IrCr2BiO8 (Cmmm)

The starting structure is a calculated one from the Alexandria database (agm004902298).

VASP relaxed the cell in r2SCAN, with PBE PAW potentials (O, Cr, Ir, Bi_d), a 520 eV cutoff, Gaussian smearing of 0.1 eV. A copy was also relaxed with PBEsol (VASP) and the machine-learned potential MACE-MPA-0.

Computing times, on virtual CPUs of a shared Intel Xeon server
Method | k-points | One run
r2SCAN (VASP) | 7×7×5 | not given
r2SCAN (GPAW) | 7×7×5 | 8.9 min on 8 CPUs
PBEsol (VASP) | 7×7×5 | not given
MVS (VASP) | 7×7×5 | not given
HSE06 (VASP) | 4×4×3 | not given
MACE-MPA-0 | n/a | under 1 s on 1 CPU
One run is the wall time to compute the 12-atom cell from scratch, at fixed geometry with those k-points, plus any analysis of its bands, orbitals and charges, which differs between methods.

r2SCAN tends to overstate a metal's moments. r2SCAN often misses the gap of magnetic compounds like this one. The density of states is a broadened average over interpolated bands, and can be 20% or more from the value at the Fermi level itself. The spins were started parallel, and another order may lie lower.

data_IrCr2BiO8
_symmetry_space_group_name_H-M 'Cmmm'
_symmetry_Int_Tables_number 65
_cell_length_a 6.466
_cell_length_b 6.501
_cell_length_c 6.297
_cell_angle_alpha 90
_cell_angle_beta 90
_cell_angle_gamma 90
loop_
_atom_site_label
_atom_site_fract_x
_atom_site_fract_y
_atom_site_fract_z
O1 0.3221 0 0
O2 0.3049 0 0.5
O3 0 0.2018 0.2672
Cr1 0 0.5 0.2589
Ir1 0 0 0.5
Bi1 0 0 0

At 0 K, MACE-MPA-0 finds no imaginary vibration in a supercell of 48 atoms.

Property | Method and value
Formation energy (eV/atom) | PBEsol gives −1.421
Spin moment per atom (μB) | PBEsol gives 0.30
Volume per atom (Å³) | PBEsol gives 10.92, MACE-MPA-0 gives 11.62
Bulk modulus (GPa) | MACE-MPA-0 gives 184
Density of states within 0.4 eV of E_F (states/eV per atom) | PBEsol gives 0.39